Relaxed structures: BaAlSiH

Films of BaAlSiH with (11-20) faces were cut to different thicknesses. Each has the bulk's composition, and bare surfaces. Indices refer to the conventional cell of the ordered crystal (P3m1). The in-plane lattice was held at the bulk's, and all atoms relaxed.

The (11-20) surface of BaAlSiH (P3m1), 4.3 Å film, relaxed in PBEsol (GPAW):
8
Lattice="5.0847 0 0 0 7.4601 0 0 0 15.1535" pbc="T T F"
H 3.661 5.758 5.245
Ba 0.205 3.736 6.231
Si 2.655 1.439 6.594
Al 2.921 6.474 6.575
Al 2.921 2.744 8.579
Si 2.655 5.169 8.56
Ba 0.205 0.006 8.922
H 3.661 2.028 9.909

The (11-20) surface of BaAlSiH (P3m1), 6.5 Å film, relaxed in PBEsol (GPAW):
12
Lattice="5.0847 0 0 0 7.4601 0 0 0 17.3071" pbc="T T F"
H 2.574 5.443 5.34
Ba 0.413 3.695 6.337
Si 2.819 1.446 6.42
Al 2.811 6.503 6.607
Ba 0.304 0.206 8.654
Al 3.073 2.551 8.654
H 4.892 2.727 8.654
Si 2.824 5.105 8.654
Al 2.811 6.503 10.7
Si 2.819 1.446 10.887
Ba 0.413 3.695 10.97
H 2.574 5.443 11.967

The (11-20) surface of BaAlSiH (P3m1), 8.6 Å film, relaxed in PBEsol (GPAW):
16
Lattice="5.0847 0 0 0 7.4601 0 0 0 19.4606" pbc="T T F"
H 2.88 5.447 5.274
Ba 0.171 3.618 6.285
Si 2.648 1.415 6.426
Al 2.757 6.483 6.578
Al 2.887 2.538 8.63
H 4.682 2.62 8.592
Si 2.645 5.085 8.587
Ba 0.215 0.147 8.722
Ba 0.215 3.877 10.739
Al 2.887 6.268 10.831
Si 2.645 1.355 10.874
H 4.682 6.35 10.869
Al 2.757 2.753 12.882
Si 2.648 5.145 13.035
Ba 0.171 7.348 13.176
H 2.88 1.717 14.187

The (11-20) surface of BaAlSiH (P3m1), 10.8 Å film, relaxed in PBEsol (GPAW):
20
Lattice="5.0847 0 0 0 7.4601 0 0 0 21.6141" pbc="T T F"
H 2.493 5.389 5.329
Ba 0.254 3.611 6.28
Si 2.657 1.384 6.4
Al 2.664 6.452 6.607
Al 2.907 2.519 8.599
H 4.696 2.637 8.573
Si 2.596 5.051 8.615
Ba 0.172 0.135 8.683
Si 2.591 1.36 10.807
Ba 0.207 3.803 10.807
Al 2.887 6.306 10.807
H 4.652 6.287 10.807
Ba 0.172 0.135 12.932
Al 2.907 2.519 13.015
H 4.696 2.637 13.041
Si 2.596 5.051 12.999
Al 2.664 6.452 15.007
Si 2.657 1.384 15.214
Ba 0.254 3.611 15.334
H 2.493 5.389 16.285
